Ta2IrO6 (P-3m1)

This crystal was built from Ru2IrO6 (P-3m1; itself made from RuO2 by substitution) by replacing Ru by Ta.

r2SCAN: meta-GGA DFT (our DFT code), gave the structure
HSE06: hybrid DFT (our DFT code), relaxed for itself
PBEsol: plane-wave DFT (our DFT code), relaxed for itself

Computing times, on virtual CPUs of a shared AMD EPYC server
Method | k-points | One run
r2SCAN (our DFT code) | 12×12×4 | 49 s on 1 CPU
PBEsol (our DFT code) | 12×12×4 | 20 s on 1 CPU
r2SCAN+rVV10 (VASP) | 12×12×4 | not given
rMS-RPBEl (VASP) | 12×12×4 | not given
HSE06 (our DFT code) | 11×11×4 | 30 s on 6 CPUs
One run is the wall time to compute the 9-atom cell from scratch, at fixed geometry with those k-points, plus any analysis of its bands, orbitals and charges, which differs between methods.

A machine-learned potential finds that this structure, once disturbed, distorts and gains at least 89 meV per atom. HSE06 tends to make a metal's bands too wide and its moments too large, so a GGA is often nearer to measurement. The density of states is a broadened average over interpolated bands, and can be 20% or more from the value at the Fermi level itself.

The crystal is trigonal (P-3m1). Its primitive cell in fractional coordinates:
a, b, c = 3.415, 3.415, 9.262 Å; α, β, γ = 90°, 90°, 120°
O 0.6667 0.3333 0.0728
O 0.3333 0.6667 0.9272
O 0.3333 0.6667 0.3981
O 0 0 0.2094
O 0 0 0.7906
O 0.6667 0.3333 0.6019
Ta 0.6667 0.3333 0.8346
Ta 0.3333 0.6667 0.1654
Ir 0 0 0.5

Property | r2SCAN | HSE06 | PBEsol
Formation energy (eV/atom) | −2.020 | −1.865 | −1.875
Volume per atom (Å³) | 10.39 | 10.29 | 10.28
Bulk modulus (GPa) | 276 | 285 | 272
Density of states at E_F (states/eV per atom) | 0.48 | 0.26 | 0.48
Shear modulus (GPa) | 97 | 115 | 88

It has no band gap in r2SCAN, and the states at the Fermi level are mainly Ta d and Ir d. It has none in HSE06 either. The machine-learned potential SevenNet-l3i5 disagrees on the bulk modulus, giving 195 GPa.

At 0 K, PBEsol finds no imaginary vibration at the zone centre, though the machine-learned potential SevenNet-l3i5 finds it unstable, with imaginary vibration in a supercell of 36 atoms (down to 124i cm⁻¹).